Relaxed structures: Ge2V2Te5

The V and Ge atoms of Ge2V2Te5 were arranged in different patterns on the sites that they share. All patterns used one cell of 18 atoms with 8 of these sites, and the atoms and the lattice relaxed.

Ge2V2Te5 (P-3m1), P-3m1 order with 29% unlike pairs, spin-polarized, relaxed in rVV10:
{"group": "P-3m1", "cell": {"a": 4.124, "c": 16.614}, "sites": [["Ge", "2d", "1/3", "2/3", 0.8915], ["Te", "1a", 0, 0, 0], ["Te", "2d", "1/3", "2/3", 0.2205], ["Te", "2d", "1/3", "2/3", 0.594], ["V", "2c", 0, 0, 0.3239]]}

Ge2V2Te5 (P-3m1), P-3m1 order with 43% unlike pairs, spin-polarized, relaxed in rVV10:
{"group": "P-3m1", "cell": {"a": 4.066, "c": 34.509}, "sites": [["Ge", "2c", 0, 0, 0.4105], ["Ge", "2d", "1/3", "2/3", 0.1906], ["Te", "2c", 0, 0, 0.2456], ["Te", "2d", "1/3", "2/3", 0.0454], ["Te", "2d", "1/3", "2/3", 0.3375], ["Te", "2d", "1/3", "2/3", 0.5452], ["Te", "2d", "1/3", "2/3", 0.8626], ["V", "2c", 0, 0, 0.0861], ["V", "2d", "1/3", "2/3", 0.7048]]}

Ge2V2Te5 (P-3m1), P-3m1 order with 0% unlike pairs, spin-polarized, unstable to distortion according to a learned potential, relaxed in rVV10:
{"group": "P-3m1", "cell": {"a": 4.071, "c": 34.339}, "sites": [["Ge", "2c", 0, 0, 0.1741], ["Ge", "2d", "1/3", "2/3", 0.9433], ["Te", "1a", 0, 0, 0], ["Te", "1b", 0, 0, 0.5], ["Te", "2d", "1/3", "2/3", 0.1052], ["Te", "2d", "1/3", "2/3", 0.3097], ["Te", "2d", "1/3", "2/3", 0.5956], ["Te", "2d", "1/3", "2/3", 0.7812], ["V", "2c", 0, 0, 0.3502], ["V", "2d", "1/3", "2/3", 0.4503]]}
